Relaxed structures: In8P5As2Sb

In In8P5As2Sb, every In atom was replaced by Al or Ga. Each began in the structure of In8P5As2Sb, and the atoms and the lattice relaxed within its symmetry.

In8P5As2Sb (R3m), relaxed in vdW-DF-C09 (SIESTA):
{"group": "R3m", "cell": {"a": 4.275, "c": 84.046}, "sites": [["As", "3a", 0, 0, 0.5945], ["As", "3a", 0, 0, 0.7173], ["In", "3a", 0, 0, 0.1221], ["In", "3a", 0, 0, 0.2503], ["In", "3a", 0, 0, 0.373], ["In", "3a", 0, 0, 0.5032], ["In", "3a", 0, 0, 0.626], ["In", "3a", 0, 0, 0.7487], ["In", "3a", 0, 0, 0.8768], ["In", "3a", 0, 0, 0.9995], ["P", "3a", 0, 0, 0.0917], ["P", "3a", 0, 0, 0.2197], ["P", "3a", 0, 0, 0.3425], ["P", "3a", 0, 0, 0.8462], ["P", "3a", 0, 0, 0.9689], ["Sb", "3a", 0, 0, 0.4696]]}

Al8P5As2Sb (R3m), relaxed in vdW-DF-C09 (SIESTA):
{"group": "R3m", "cell": {"a": 3.986, "c": 78.276}, "sites": [["Al", "3a", 0, 0, 0.0005], ["Al", "3a", 0, 0, 0.1231], ["Al", "3a", 0, 0, 0.2514], ["Al", "3a", 0, 0, 0.3739], ["Al", "3a", 0, 0, 0.4965], ["Al", "3a", 0, 0, 0.6271], ["Al", "3a", 0, 0, 0.7497], ["Al", "3a", 0, 0, 0.8781], ["As", "3a", 0, 0, 0.2829], ["As", "3a", 0, 0, 0.4055], ["P", "3a", 0, 0, 0.031], ["P", "3a", 0, 0, 0.1536], ["P", "3a", 0, 0, 0.6576], ["P", "3a", 0, 0, 0.7802], ["P", "3a", 0, 0, 0.9085], ["Sb", "3a", 0, 0, 0.5304]]}

Ga8P5As2Sb (R3m), relaxed in vdW-DF-C09 (SIESTA):
{"group": "R3m", "cell": {"a": 3.98, "c": 78.082}, "sites": [["As", "3a", 0, 0, 0.5944], ["As", "3a", 0, 0, 0.7172], ["Ga", "3a", 0, 0, 0.122], ["Ga", "3a", 0, 0, 0.2503], ["Ga", "3a", 0, 0, 0.3729], ["Ga", "3a", 0, 0, 0.5034], ["Ga", "3a", 0, 0, 0.6261], ["Ga", "3a", 0, 0, 0.7488], ["Ga", "3a", 0, 0, 0.8768], ["Ga", "3a", 0, 0, 0.9995], ["P", "3a", 0, 0, 0.0917], ["P", "3a", 0, 0, 0.2198], ["P", "3a", 0, 0, 0.3425], ["P", "3a", 0, 0, 0.8463], ["P", "3a", 0, 0, 0.969], ["Sb", "3a", 0, 0, 0.4694]]}

Ga8P5As2Sb (R3m), held on the lattice of In8P5As2Sb, relaxed in PBEsol (Quantum ESPRESSO):
{"group": "R3m", "cell": {"a": 4.243, "c": 83.455}, "sites": [["As", "3a", 0, 0, 0.5944], ["As", "3a", 0, 0, 0.7169], ["Ga", "3a", 0, 0, 0.1217], ["Ga", "3a", 0, 0, 0.2503], ["Ga", "3a", 0, 0, 0.3728], ["Ga", "3a", 0, 0, 0.5038], ["Ga", "3a", 0, 0, 0.6262], ["Ga", "3a", 0, 0, 0.7485], ["Ga", "3a", 0, 0, 0.877], ["Ga", "3a", 0, 0, 0.9995], ["P", "3a", 0, 0, 0.0917], ["P", "3a", 0, 0, 0.2201], ["P", "3a", 0, 0, 0.3426], ["P", "3a", 0, 0, 0.8466], ["P", "3a", 0, 0, 0.9693], ["Sb", "3a", 0, 0, 0.4685]]}

Ga8P5As2Sb (R3m), held on the lattice of In8P5As2Sb, relaxed in vdW-DF-C09 (SIESTA):
{"group": "R3m", "cell": {"a": 4.275, "c": 84.046}, "sites": [["As", "3a", 0, 0, 0.2831], ["As", "3a", 0, 0, 0.4056], ["Ga", "3a", 0, 0, 0.0005], ["Ga", "3a", 0, 0, 0.123], ["Ga", "3a", 0, 0, 0.2515], ["Ga", "3a", 0, 0, 0.3739], ["Ga", "3a", 0, 0, 0.4964], ["Ga", "3a", 0, 0, 0.6272], ["Ga", "3a", 0, 0, 0.7496], ["Ga", "3a", 0, 0, 0.8782], ["P", "3a", 0, 0, 0.0308], ["P", "3a", 0, 0, 0.1534], ["P", "3a", 0, 0, 0.6574], ["P", "3a", 0, 0, 0.7799], ["P", "3a", 0, 0, 0.9082], ["Sb", "3a", 0, 0, 0.5314]]}
